Relaxed structures: Au3Ag2In3

One point defect at a time was put into Au3Ag2In3: Au-on-In antisite (next to 3 Ag, 5 Au and 2 In); Ag interstitial. The perfect cell has 24 atoms. Its lattice was held, and the atoms relaxed.

Au3Ag2In3 (C2/m), relaxed in r2SCAN:
{"group": "C2/m", "cell": {"a": 9.285, "b": 3.734, "c": 9.377, "beta": 104.42}, "sites": [["Ag", "4i", 0.0086, 0, 0.25], ["Au", "2b", 0, 0.5, 0], ["Au", "4i", 0.2433, 0, 0.6215], ["In", "2d", 0, 0.5, 0.5], ["In", "4i", 0.2399, 0.5, 0.8585]]}

Au3Ag2In3 (C2/m), relaxed in PBEsol:
{"group": "C2/m", "cell": {"a": 9.298, "b": 3.619, "c": 9.347, "beta": 104.83}, "sites": [["Ag", "4i", 0.006, 0, 0.2483], ["Au", "2b", 0, 0.5, 0], ["Au", "4i", 0.246, 0, 0.621], ["In", "2d", 0, 0.5, 0.5], ["In", "4i", 0.242, 0.5, 0.8587]]}

A neutral Au-on-In antisite (next to 3 Ag, 5 Au and 2 In) in Au3Ag2In3 (C2/m), 24-atom cell, relaxed in r2SCAN:
24
Lattice="4.6337 5.601 0.2842 -4.6337 5.601 -0.2842 -2.8873 0 8.9219" pbc="T T T"
Au -0.159 5.601 0.003
In -2.693 5.601 1.113
In 1.982 3.834 1.29
In 1.982 7.368 1.29
Ag -5.297 5.601 1.986
Ag -0.662 3.691 2.21
Ag -0.662 7.511 2.21
Au -3.346 3.709 3.214
Au -3.346 7.493 3.214
Au 1.272 5.601 3.512
In -1.422 5.601 4.447
In -1.437 1.891 4.481
In -1.437 9.311 4.481
Au -4.192 5.601 5.385
Au 0.518 3.756 5.717
Au 0.518 7.446 5.717
Ag -2.178 3.856 6.718
Ag -2.178 7.346 6.718
Ag 2.34 5.601 7.032
In -4.865 3.694 7.474
In -4.865 7.508 7.474
Au -0.294 5.601 8
Au -2.836 1.899 8.918
Au -2.836 9.303 8.918

A neutral Au-on-In antisite (next to 3 Ag, 5 Au and 2 In) in Au3Ag2In3 (C2/m), 24-atom cell, relaxed in PBEsol:
24
Lattice="4.6409 5.4288 0.2711 -4.6409 5.4288 -0.2711 -2.9146 0 8.8807" pbc="T T T"
Au -0.136 5.429 0
In -2.704 5.429 1.119
In 1.953 3.708 1.281
In 1.953 7.15 1.281
Ag -5.323 5.429 1.959
Ag -0.696 3.582 2.188
Ag -0.696 7.276 2.188
Au -3.392 3.579 3.217
Au -3.392 7.279 3.217
Au 1.246 5.429 3.489
In -1.44 5.429 4.42
In -1.449 1.828 4.462
In -1.449 9.03 4.462
Au -4.169 5.429 5.361
Au 0.525 3.658 5.691
Au 0.525 7.2 5.691
Ag -2.19 3.724 6.698
Ag -2.19 7.134 6.698
Ag 2.382 5.429 6.998
In -4.877 3.578 7.458
In -4.877 7.28 7.458
Au -0.268 5.429 7.925
Au -2.884 1.826 8.873
Au -2.884 9.032 8.873

A neutral Ag interstitial in Au3Ag2In3 (C2/m), 24-atom cell, relaxed in r2SCAN:
25
Lattice="4.6337 5.601 0.2842 -4.6337 5.601 -0.2842 -2.8873 0 8.9219" pbc="T T T"
In -2.422 5.97 1.144
In 2.213 3.958 1.423
In 2.144 7.76 1.565
Ag -0.531 0.424 2.392
Ag -0.531 3.902 2.383
Ag -0.554 7.759 2.603
Au -3.316 4.096 3.177
Au -3.274 7.766 3.291
Au 1.319 5.826 3.466
In -1.464 2.166 4.408
In -1.464 5.777 4.408
In -1.464 9.744 4.408
Au -4.246 5.826 5.349
Au 0.347 7.766 5.525
Au 0.389 4.096 5.639
Ag -2.373 7.759 6.213
Ag -2.396 0.424 6.423
Ag -2.397 3.902 6.432
In -5.071 7.76 7.251
In -5.14 3.958 7.393
In -0.505 5.97 7.672
Ag -2.907 2.172 8.869
Au -2.907 5.047 8.869
Au -2.907 7.78 8.869
Au -2.907 10.509 8.869

A neutral Ag interstitial in Au3Ag2In3 (C2/m), 24-atom cell, relaxed in PBEsol:
25
Lattice="4.6409 5.4288 0.2711 -4.6409 5.4288 -0.2711 -2.9146 0 8.8807" pbc="T T T"
In -2.436 5.794 1.144
In 2.209 3.829 1.41
In 2.141 7.518 1.525
Ag -0.548 0.425 2.376
Ag -0.547 3.769 2.365
Ag -0.579 7.517 2.571
Au -3.344 3.974 3.155
Au -3.294 7.526 3.322
Au 1.299 5.64 3.433
In -1.477 2.1 4.388
In -1.477 5.586 4.388
In -1.477 9.453 4.388
Au -4.253 5.64 5.342
Au 0.34 7.526 5.453
Au 0.39 3.974 5.621
Ag -2.375 7.517 6.205
Ag -2.407 0.425 6.399
Ag -2.407 3.769 6.41
In -5.095 7.518 7.25
In -5.163 3.829 7.365
In -0.518 5.794 7.631
Ag -2.934 2.113 8.828
Au -2.934 4.881 8.828
Au -2.934 7.547 8.828
Au -2.934 10.208 8.828
